Relaxed structures: TiMo3S2Te6

In TiMo3S2Te6, one Te atom in 24 (site 1 of 6) was replaced by As, Se or Bi. All runs used one cell of 48 atoms, in which the atoms and the lattice relaxed.

TiMo3S2Te6 (P3m1), relaxed in rVV10:
{"group": "P3m1", "cell": {"a": 3.523, "c": 27.52}, "sites": [["Mo", "1a", 0, 0, 0.3728], ["Mo", "1a", 0, 0, 0.8721], ["Mo", "1c", "2/3", "1/3", 0.6097], ["S", "1a", 0, 0, 0.5572], ["S", "1c", "2/3", "1/3", 0.3204], ["Te", "1a", 0, 0, 0.0659], ["Te", "1a", 0, 0, 0.2035], ["Te", "1a", 0, 0, 0.6781], ["Te", "1c", "2/3", "1/3", 0.4413], ["Te", "1c", "2/3", "1/3", 0.8049], ["Te", "1c", "2/3", "1/3", 0.9396], ["Ti", "1c", "2/3", "1/3", 0.1347]]}

As substituting for Te (site 1 of 6) in TiMo3S2Te6 (P3m1), 1 in 24, relaxed in r2SCAN+rVV10:
{"group": "P3m1", "cell": {"a": 6.921, "c": 27.396}, "sites": [["As", "1a", 0, 0, 0.0737], ["Mo", "1a", 0, 0, 0.3727], ["Mo", "1a", 0, 0, 0.8727], ["Mo", "1b", "1/3", "2/3", 0.6106], ["Mo", "3d", 0.3333, 0.1667, 0.6107], ["Mo", "3d", 0.5, 0.0001, 0.3727], ["Mo", "3d", 0.5003, 0.0006, 0.873], ["S", "1a", 0, 0, 0.5584], ["S", "1b", "1/3", "2/3", 0.3207], ["S", "3d", 0.3337, 0.1668, 0.3207], ["S", "3d", 0.5, 0, 0.5584], ["Te", "1a", 0, 0, 0.2035], ["Te", "1a", 0, 0, 0.6784], ["Te", "1b", "1/3", "2/3", 0.4403], ["Te", "1b", "1/3", "2/3", 0.8067], ["Te", "1b", "1/3", "2/3", 0.9395], ["Te", "3d", 0.0001, 0.5, 0.6784], ["Te", "3d", 0.0002, 0.5001, 0.0643], ["Te", "3d", 0.3317, 0.1659, 0.9398], ["Te", "3d", 0.3332, 0.1666, 0.4403], ["Te", "3d", 0.3336, 0.1668, 0.8065], ["Te", "3d", 0.5003, 0.0006, 0.2005], ["Ti", "1b", "1/3", "2/3", 0.1329], ["Ti", "3d", 0.326, 0.163, 0.1312]]}

As substituting for Te (site 1 of 6) in TiMo3S2Te6 (P3m1), 1 in 24, relaxed in rVV10:
{"group": "P3m1", "cell": {"a": 7.016, "c": 27.516}, "sites": [["As", "1a", 0, 0, 0.0725], ["Mo", "1a", 0, 0, 0.3727], ["Mo", "1a", 0, 0, 0.8725], ["Mo", "1b", "1/3", "2/3", 0.6101], ["Mo", "3d", 0.3333, 0.1667, 0.6102], ["Mo", "3d", 0.5, 0, 0.3728], ["Mo", "3d", 0.5003, 0.0007, 0.8728], ["S", "1a", 0, 0, 0.5574], ["S", "1b", "1/3", "2/3", 0.3203], ["S", "3d", 0.3336, 0.1668, 0.3203], ["S", "3d", 0.5, 0, 0.5574], ["Te", "1a", 0, 0, 0.2051], ["Te", "1a", 0, 0, 0.6787], ["Te", "1b", "1/3", "2/3", 0.4414], ["Te", "1b", "1/3", "2/3", 0.8054], ["Te", "1b", "1/3", "2/3", 0.9404], ["Te", "3d", 0, 0.5, 0.6787], ["Te", "3d", 0.0002, 0.5001, 0.0638], ["Te", "3d", 0.3319, 0.1659, 0.9407], ["Te", "3d", 0.3332, 0.1666, 0.4413], ["Te", "3d", 0.3337, 0.1668, 0.8052], ["Te", "3d", 0.5003, 0.0007, 0.202], ["Ti", "1b", "1/3", "2/3", 0.1328], ["Ti", "3d", 0.3247, 0.1623, 0.1318]]}

Se substituting for Te (site 1 of 6) in TiMo3S2Te6 (P3m1), 1 in 24, relaxed in r2SCAN+rVV10:
{"group": "P3m1", "cell": {"a": 6.94, "c": 27.37}, "sites": [["Mo", "1a", 0, 0, 0.3724], ["Mo", "1a", 0, 0, 0.8727], ["Mo", "1b", "1/3", "2/3", 0.6106], ["Mo", "3d", 0.3333, 0.1667, 0.6106], ["Mo", "3d", 0.5, 0.0001, 0.3724], ["Mo", "3d", 0.5002, 0.0005, 0.873], ["S", "1a", 0, 0, 0.5583], ["S", "1b", "1/3", "2/3", 0.3203], ["S", "3d", 0.3337, 0.1669, 0.3203], ["S", "3d", 0.5, 0, 0.5583], ["Se", "1a", 0, 0, 0.0753], ["Te", "1a", 0, 0, 0.2029], ["Te", "1a", 0, 0, 0.6781], ["Te", "1b", "1/3", "2/3", 0.44], ["Te", "1b", "1/3", "2/3", 0.8067], ["Te", "1b", "1/3", "2/3", 0.9395], ["Te", "3d", 0, 0.5, 0.6781], ["Te", "3d", 0.3323, 0.1662, 0.9397], ["Te", "3d", 0.3334, 0.1667, 0.44], ["Te", "3d", 0.3337, 0.1668, 0.8065], ["Te", "3d", 0.5002, 0.0005, 0.2004], ["Te", "3d", 0.5003, 0.0007, 0.065], ["Ti", "1b", "1/3", "2/3", 0.1345], ["Ti", "3d", 0.3287, 0.1644, 0.1319]]}

Se substituting for Te (site 1 of 6) in TiMo3S2Te6 (P3m1), 1 in 24, relaxed in rVV10:
{"group": "P3m1", "cell": {"a": 7.034, "c": 27.466}, "sites": [["Mo", "1a", 0, 0, 0.3723], ["Mo", "1a", 0, 0, 0.8726], ["Mo", "1b", "1/3", "2/3", 0.6098], ["Mo", "3d", 0.0002, 0.5001, 0.3723], ["Mo", "3d", 0.3333, "1/6", 0.6098], ["Mo", "3d", 0.5003, 0.0006, 0.8729], ["S", "1a", 0, 0, 0.5572], ["S", "1b", "1/3", "2/3", 0.3197], ["S", "3d", 0.3336, 0.1668, 0.3199], ["S", "3d", 0.5, 0, 0.5572], ["Se", "1a", 0, 0, 0.075], ["Te", "1a", 0, 0, 0.2044], ["Te", "1a", 0, 0, 0.6784], ["Te", "1b", "1/3", "2/3", 0.441], ["Te", "1b", "1/3", "2/3", 0.8056], ["Te", "1b", "1/3", "2/3", 0.9404], ["Te", "3d", 0, 0.5, 0.6784], ["Te", "3d", 0.3322, 0.1661, 0.9407], ["Te", "3d", 0.3331, 0.1666, 0.441], ["Te", "3d", 0.3337, 0.1668, 0.8054], ["Te", "3d", 0.5001, 0.0003, 0.2019], ["Te", "3d", 0.5003, 0.0006, 0.0644], ["Ti", "1b", "1/3", "2/3", 0.135], ["Ti", "3d", 0.3285, 0.1642, 0.1322]]}

Bi substituting for Te (site 1 of 6) in TiMo3S2Te6 (P3m1), 1 in 24, relaxed in r2SCAN+rVV10:
{"group": "P3m1", "cell": {"a": 6.917, "c": 27.627}, "sites": [["Bi", "1a", 0, 0, 0.0583], ["Mo", "1a", 0, 0, 0.3736], ["Mo", "1a", 0, 0, 0.8706], ["Mo", "1b", "1/3", "2/3", 0.6099], ["Mo", "3d", 0.0001, 0.5, 0.3736], ["Mo", "3d", 0.0006, 0.5003, 0.8704], ["Mo", "3d", 0.3333, 0.1667, 0.6099], ["S", "1a", 0, 0, 0.558], ["S", "1b", "1/3", "2/3", 0.3218], ["S", "3d", 0, 0.5, 0.558], ["S", "3d", 0.3333, 0.1667, 0.3218], ["Te", "1a", 0, 0, 0.2042], ["Te", "1a", 0, 0, 0.6768], ["Te", "1b", "1/3", "2/3", 0.4407], ["Te", "1b", "1/3", "2/3", 0.8043], ["Te", "1b", "1/3", "2/3", 0.9369], ["Te", "3d", 0.0001, 0.5, 0.2044], ["Te", "3d", 0.0013, 0.5007, 0.0677], ["Te", "3d", 0.3331, 0.1665, 0.8045], ["Te", "3d", 0.3332, 0.1666, 0.4407], ["Te", "3d", 0.3342, 0.1671, 0.9367], ["Te", "3d", 0.5, 0, 0.6768], ["Ti", "1b", "1/3", "2/3", 0.1363], ["Ti", "3d", 0.336, 0.168, 0.1384]]}

Bi substituting for Te (site 1 of 6) in TiMo3S2Te6 (P3m1), 1 in 24, relaxed in rVV10:
{"group": "P3m1", "cell": {"a": 7.013, "c": 27.749}, "sites": [["Bi", "1a", 0, 0, 0.0578], ["Mo", "1a", 0, 0, 0.3737], ["Mo", "1a", 0, 0, 0.8703], ["Mo", "1b", "1/3", "2/3", 0.6091], ["Mo", "3d", 0.0007, 0.5003, 0.87], ["Mo", "3d", 0.3333, 0.1667, 0.6091], ["Mo", "3d", 0.5, 0, 0.3737], ["S", "1a", 0, 0, 0.5569], ["S", "1b", "1/3", "2/3", 0.3216], ["S", "3d", 0, 0.5, 0.557], ["S", "3d", 0.3333, 0.1667, 0.3216], ["Te", "1a", 0, 0, 0.2056], ["Te", "1a", 0, 0, 0.6771], ["Te", "1b", "1/3", "2/3", 0.4418], ["Te", "1b", "1/3", "2/3", 0.8031], ["Te", "1b", "1/3", "2/3", 0.9375], ["Te", "3d", 0.0002, 0.5001, 0.2058], ["Te", "3d", 0.0011, 0.5006, 0.0672], ["Te", "3d", 0.3331, 0.1665, 0.8033], ["Te", "3d", 0.3333, 0.1667, 0.4418], ["Te", "3d", 0.3342, 0.1671, 0.9372], ["Te", "3d", 0.5, 0, 0.6771], ["Ti", "1b", "1/3", "2/3", 0.1371], ["Ti", "3d", 0.3362, 0.1681, 0.1388]]}
